Relaxed structures: NbW3C2N2

Biaxial strain was applied to NbW3C2N2 in the (001) plane. Positive strain is tensile. Indices refer to the conventional cell of the ordered crystal (Pmm2). The atoms and the rest of the lattice relaxed, so that the only stress is the imposed one.

NbW3C2N2 (Pmm2), relaxed in r2SCAN (VASP):
{"group": "Pmm2", "cell": {"a": 2.927, "b": 5.687, "c": 5.054}, "sites": [["C", "2h", 0.5, 0.2436, 0.8276], ["N", "2g", 0, 0.2468, 0.3376], ["Nb", "1b", 0, 0.5, 0.0012], ["W", "1a", 0, 0, 0.9964], ["W", "1c", 0.5, 0, 0.5023], ["W", "1d", 0.5, 0.5, 0.5032]]}

NbW3C2N2 (Pmm2), relaxed in PBEsol (VASP):
{"group": "Pmm2", "cell": {"a": 2.91, "b": 5.661, "c": 5.026}, "sites": [["C", "2h", 0.5, 0.2441, 0.8278], ["N", "2g", 0, 0.2471, 0.3373], ["Nb", "1b", 0, 0.5, 0.0015], ["W", "1a", 0, 0, 0.9975], ["W", "1c", 0.5, 0, 0.5014], ["W", "1d", 0.5, 0.5, 0.5027]]}

NbW3C2N2 (Pmm2), -2% biaxial strain in the (001) plane, relaxed in r2SCAN (VASP):
{"group": "Pmm2", "cell": {"a": 2.869, "b": 5.573, "c": 5.111}, "sites": [["C", "2h", 0.5, 0.2441, 0.8265], ["N", "2g", 0, 0.2478, 0.3374], ["Nb", "1b", 0, 0.5, 0.0019], ["W", "1a", 0, 0, 0.997], ["W", "1c", 0.5, 0, 0.5029], ["W", "1d", 0.5, 0.5, 0.5036]]}

NbW3C2N2 (Pmm2), -2% biaxial strain in the (001) plane, relaxed in PBEsol (VASP):
{"group": "Pmm2", "cell": {"a": 2.852, "b": 5.547, "c": 5.085}, "sites": [["C", "2h", 0.5, 0.2445, 0.8265], ["N", "2g", 0, 0.248, 0.3371], ["Nb", "1b", 0, 0.5, 0.0023], ["W", "1a", 0, 0, 0.9982], ["W", "1c", 0.5, 0, 0.5022], ["W", "1d", 0.5, 0.5, 0.5034]]}

NbW3C2N2 (Pmm2), -1% biaxial strain in the (001) plane, relaxed in r2SCAN (VASP):
{"group": "Pmm2", "cell": {"a": 2.898, "b": 5.63, "c": 5.082}, "sites": [["C", "2h", 0.5, 0.2438, 0.8271], ["N", "2g", 0, 0.2473, 0.3376], ["Nb", "1b", 0, 0.5, 0.0015], ["W", "1a", 0, 0, 0.9967], ["W", "1c", 0.5, 0, 0.5026], ["W", "1d", 0.5, 0.5, 0.5033]]}

NbW3C2N2 (Pmm2), -1% biaxial strain in the (001) plane, relaxed in PBEsol (VASP):
{"group": "Pmm2", "cell": {"a": 2.881, "b": 5.604, "c": 5.055}, "sites": [["C", "2h", 0.5, 0.2443, 0.8272], ["N", "2g", 0, 0.2476, 0.3373], ["Nb", "1b", 0, 0.5, 0.0019], ["W", "1a", 0, 0, 0.9978], ["W", "1c", 0.5, 0, 0.5017], ["W", "1d", 0.5, 0.5, 0.503]]}

NbW3C2N2 (Pmm2), +1% biaxial strain in the (001) plane, relaxed in r2SCAN (VASP):
{"group": "Pmm2", "cell": {"a": 2.956, "b": 5.744, "c": 5.027}, "sites": [["C", "2h", 0.5, 0.2433, 0.828], ["N", "2g", 0, 0.2462, 0.3375], ["Nb", "1b", 0, 0.5, 0.0009], ["W", "1a", 0, 0, 0.9962], ["W", "1c", 0.5, 0, 0.502], ["W", "1d", 0.5, 0.5, 0.5032]]}

NbW3C2N2 (Pmm2), +1% biaxial strain in the (001) plane, relaxed in PBEsol (VASP):
{"group": "Pmm2", "cell": {"a": 2.939, "b": 5.717, "c": 5.0}, "sites": [["C", "2h", 0.5, 0.2438, 0.8283], ["N", "2g", 0, 0.2467, 0.3374], ["Nb", "1b", 0, 0.5, 0.0012], ["W", "1a", 0, 0, 0.9972], ["W", "1c", 0.5, 0, 0.501], ["W", "1d", 0.5, 0.5, 0.5026]]}

NbW3C2N2 (Pmm2), +2% biaxial strain in the (001) plane, relaxed in r2SCAN (VASP):
{"group": "Pmm2", "cell": {"a": 2.986, "b": 5.8, "c": 5.003}, "sites": [["C", "2h", 0.5, 0.243, 0.8283], ["N", "2g", 0, 0.2456, 0.3374], ["Nb", "1b", 0, 0.5, 0.0008], ["W", "1a", 0, 0, 0.996], ["W", "1c", 0.5, 0, 0.5018], ["W", "1d", 0.5, 0.5, 0.5033]]}

NbW3C2N2 (Pmm2), +2% biaxial strain in the (001) plane, relaxed in PBEsol (VASP):
{"group": "Pmm2", "cell": {"a": 2.968, "b": 5.774, "c": 4.974}, "sites": [["C", "2h", 0.5, 0.2436, 0.8288], ["N", "2g", 0, 0.2461, 0.3373], ["Nb", "1b", 0, 0.5, 0.001], ["W", "1a", 0, 0, 0.9969], ["W", "1c", 0.5, 0, 0.5008], ["W", "1d", 0.5, 0.5, 0.5026]]}

NbW3C2N2 (Pmm2), +2% biaxial strain in the (001) plane, other dimensions held, relaxed in r2SCAN (VASP):
{"group": "Pmm2", "cell": {"a": 2.986, "b": 5.8, "c": 5.054}, "sites": [["C", "2h", 0.5, 0.2429, 0.8278], ["N", "2g", 0, 0.2458, 0.3375], ["Nb", "1b", 0, 0.5, 0.0009], ["W", "1a", 0, 0, 0.9958], ["W", "1c", 0.5, 0, 0.5023], ["W", "1d", 0.5, 0.5, 0.5037]]}

NbW3C2N2 (Pmm2), +2% biaxial strain in the (001) plane, other dimensions held, relaxed in PBEsol (VASP):
{"group": "Pmm2", "cell": {"a": 2.968, "b": 5.774, "c": 5.026}, "sites": [["C", "2h", 0.5, 0.2435, 0.8282], ["N", "2g", 0, 0.2462, 0.3373], ["Nb", "1b", 0, 0.5, 0.0012], ["W", "1a", 0, 0, 0.9968], ["W", "1c", 0.5, 0, 0.5013], ["W", "1d", 0.5, 0.5, 0.503]]}
